Relaxed structures: NbPt

Shear strain was applied to NbPt between [010] and [001]. The strain is the decrease of the right angle between them, in hundredths of a radian. Only the atoms relaxed in the strained cells.

NbPt (Pmma), relaxed in OFR2 (VASP):
{"group": "Pmma", "cell": {"a": 4.598, "b": 2.779, "c": 5.003}, "sites": [["Nb", "2e", 0.25, 0, 0.8217], ["Pt", "2f", 0.25, 0.5, 0.3264]]}

NbPt (Pmma), +1.2% shear strain between [010] and [001], relaxed in r2SCAN (VASP):
{"group": "P2_1/m", "cell": {"a": 2.789, "b": 4.625, "c": 5.03, "beta": 90.69}, "sites": [["Nb", "2e", 0.0071, 0.25, 0.8211], ["Pt", "2e", 0.4976, 0.75, 0.6739]]}

NbPt (Pmma), +1.2% shear strain between [010] and [001], relaxed in PBEsol (VASP):
{"group": "P2_1/m", "cell": {"a": 2.773, "b": 4.589, "c": 4.991, "beta": 90.69}, "sites": [["Nb", "2e", 0.0062, 0.25, 0.822], ["Pt", "2e", 0.4978, 0.75, 0.673]]}

NbPt (Pmma), +1.2% shear strain between [010] and [001], relaxed in OFR2 (VASP):
{"group": "P2_1/m", "cell": {"a": 2.779, "b": 4.598, "c": 5.003, "beta": 90.69}, "sites": [["Nb", "2e", 0.0068, 0.25, 0.8217], ["Pt", "2e", 0.4978, 0.75, 0.6735]]}

NbPt (Pmma), +2.4% shear strain between [010] and [001], relaxed in r2SCAN (VASP):
{"group": "P2_1/m", "cell": {"a": 2.789, "b": 4.625, "c": 5.03, "beta": 91.38}, "sites": [["Nb", "2e", 0.0146, 0.25, 0.8212], ["Pt", "2e", 0.4953, 0.75, 0.6737]]}

NbPt (Pmma), +2.4% shear strain between [010] and [001], relaxed in PBEsol (VASP):
{"group": "P2_1/m", "cell": {"a": 2.773, "b": 4.589, "c": 4.991, "beta": 91.38}, "sites": [["Nb", "2e", 0.0123, 0.25, 0.8221], ["Pt", "2e", 0.4959, 0.75, 0.6728]]}

NbPt (Pmma), +2.4% shear strain between [010] and [001], relaxed in OFR2 (VASP):
{"group": "P2_1/m", "cell": {"a": 2.779, "b": 4.598, "c": 5.004, "beta": 91.38}, "sites": [["Nb", "2e", 0.0135, 0.25, 0.8217], ["Pt", "2e", 0.4956, 0.75, 0.6734]]}

NbPt (Pmma), +3.6% shear strain between [010] and [001], relaxed in r2SCAN (VASP):
{"group": "P2_1/m", "cell": {"a": 2.789, "b": 4.625, "c": 5.03, "beta": 92.06}, "sites": [["Nb", "2e", 0.0224, 0.25, 0.8213], ["Pt", "2e", 0.4933, 0.75, 0.6734]]}

NbPt (Pmma), +3.6% shear strain between [010] and [001], relaxed in PBEsol (VASP):
{"group": "P2_1/m", "cell": {"a": 2.773, "b": 4.589, "c": 4.992, "beta": 92.06}, "sites": [["Nb", "2e", 0.0187, 0.25, 0.8222], ["Pt", "2e", 0.4942, 0.75, 0.6726]]}

NbPt (Pmma), +3.6% shear strain between [010] and [001], relaxed in OFR2 (VASP):
{"group": "P2_1/m", "cell": {"a": 2.779, "b": 4.598, "c": 5.004, "beta": 92.06}, "sites": [["Nb", "2e", 0.0198, 0.25, 0.8219], ["Pt", "2e", 0.4939, 0.75, 0.6732]]}
